Trigonal Pb3ZnSTe3 from first principles

This crystal was built from Hg3ZnSTe3 (R3m; itself made from HgTe by substitution) by replacing Hg by Pb.

How was it computed?
Our DFT code relaxed the cell in PBEsol, with our DFT code's soft PAW datasets, plane waves to 420 eV, Gaussian smearing of 0.1 eV. A copy was also relaxed with the hybrid HSE06 (our DFT code) and the machine-learned potential PET-OMat-S.

Computing times, on virtual CPUs of a shared AMD EPYC server
Method | k-points | One run
PBEsol (our DFT code) | 6×6×6 | 88 s on 1 CPU
r2SCAN (our DFT code) | 6×6×6 | 60 s on 1 CPU
TASK (VASP) | 6×6×6 | not given
TPSSh (VASP) | 3×3×3 | not given
HSE06 (our DFT code) | 6×6×6 | 94 s on 8 CPUs
PET-OMat-S | n/a | under 1 s on 1 CPU
One run is the wall time to compute the 8-atom cell from scratch, at fixed geometry with those k-points, plus any analysis of its bands, orbitals and charges, which differs between methods. Semilocal runs correct the energies, forces and stresses of TPSSh (VASP) for a coarse k-mesh, and a single run's time leaves them out.

The cell's proportions changed by 25% as it relaxed. Spin-orbit coupling is left out of the properties listed below, though the crystal holds Pb and Te. The formation energy's elemental references include the S8 molecule.

Where are the atoms?
Trigonal, R3m (No. 160, hexagonal axes), with a = 8.604 Å, c = 13.181 Å
S 3a (0, 0, 0.6894)
Zn 3a (0, 0, 0.5171)
Te 9b (0.1759, 0.3518, 0.0901)
Pb 9b (0.3899, 0.1950, 0.1744)

What is known of its stability?
At 0 K, PBEsol finds almost no stiffness against one strain.

What does the calculation predict?
Property | Method and value
Band gap (eV) | PBEsol gives 0.68, HSE06 gives 1.41
Formation energy (eV/atom) | PBEsol gives −0.239, HSE06 gives −0.371, PET-OMat-S gives −0.329
Volume per atom (Å³) | PBEsol gives 35.21, HSE06 gives 36.90, PET-OMat-S gives 37.86
Bulk modulus (GPa) | HSE06 gives 27, PET-OMat-S gives 23
Harmonic-mean electron mass (m_e) | PBEsol gives 0.845
Harmonic-mean hole mass (m_e) | PBEsol gives 0.41, HSE06 gives 0.44

In PBEsol the gap is indirect; the conduction edge is mainly Pb p and Te p. TASK in the program VASP disagrees on the harmonic-mean electron mass, giving 1.297 m_e. Local-orbital LDA in the program CP2K disagrees on the harmonic-mean electron mass, giving 0.581 m_e.